Sr4O2I3Br (Cm)

This crystal was derived from Sr2OI2 (Ibam) by replacing 25% of the I by Br in an ordered pattern.

r2SCAN: meta-GGA DFT (our DFT code), gave the structure
HSE06: hybrid DFT (Quantum ESPRESSO), at the r2SCAN geometry

Computing times, on virtual CPUs of a shared AMD EPYC server
Method | k-points | One run
r2SCAN (our DFT code) | 5×5×5 | 2.6 min on 1 CPU
TASK (GPAW) | 5×5×5 | not given
r2SCAN+D3(BJ) (our DFT code) | 5×5×5 | 76 s on 1 CPU
HSE06 (Quantum ESPRESSO) | 3×3×3 | not given
DSH (our DFT code) | 3×3×3 | 69 s on 2 CPUs
One run is the wall time to compute the 10-atom cell from scratch, at fixed geometry with those k-points, plus any analysis of its bands, orbitals and charges, which differs between methods. One run of DSH (our DFT code) leaves out the run for its permittivity.

Spin-orbit coupling is left out of the properties listed below, though the crystal holds I. The formation energy's elemental references include the Br2 molecule and the I2 molecule.

The crystal is monoclinic (Cm). Its primitive cell in JSON:
{"lattice_angstrom": [[-6.4154, -3.2332, -3.728], [6.4154, -3.2332, 3.728], [-6.4297, 3.2332, 3.7516]], "species": ["O", "O", "Sr", "Sr", "Sr", "Sr", "Br", "I", "I", "I"], "fractional": [[0.7488, 0.7488, 0.9978], [0.2491, 0.2491, 0.9978], [0.5975, 0.6588, 0.2563], [0.4078, 0.3281, 0.7359], [0.9119, 0.179, 0.0909], [0.0823, 0.8166, 0.8989], [0.8514, 0.6546, 0.506], [0.1494, 0.3531, 0.5025], [0.6518, 0.1507, 0.8025], [0.3501, 0.8612, 0.2113]]}

Band gap (eV): r2SCAN gives 3.97, HSE06 gives 4.45
Formation energy (eV/atom): r2SCAN gives −2.559
Volume per atom (Å³): r2SCAN gives 31.06
Mean static permittivity: r2SCAN gives 10.3

In r2SCAN the valence edge is mainly I p and O p; the conduction edge is mainly Sr d. The hybrid DSH in our DFT code disagrees on the band gap, giving 5.79 eV.

At 0 K, r2SCAN finds no imaginary vibration at the zone centre. Its r2SCAN energy of mixing from Sr2OI2 and Sr2OBr2 in the Ibam structure is +7 meV/atom.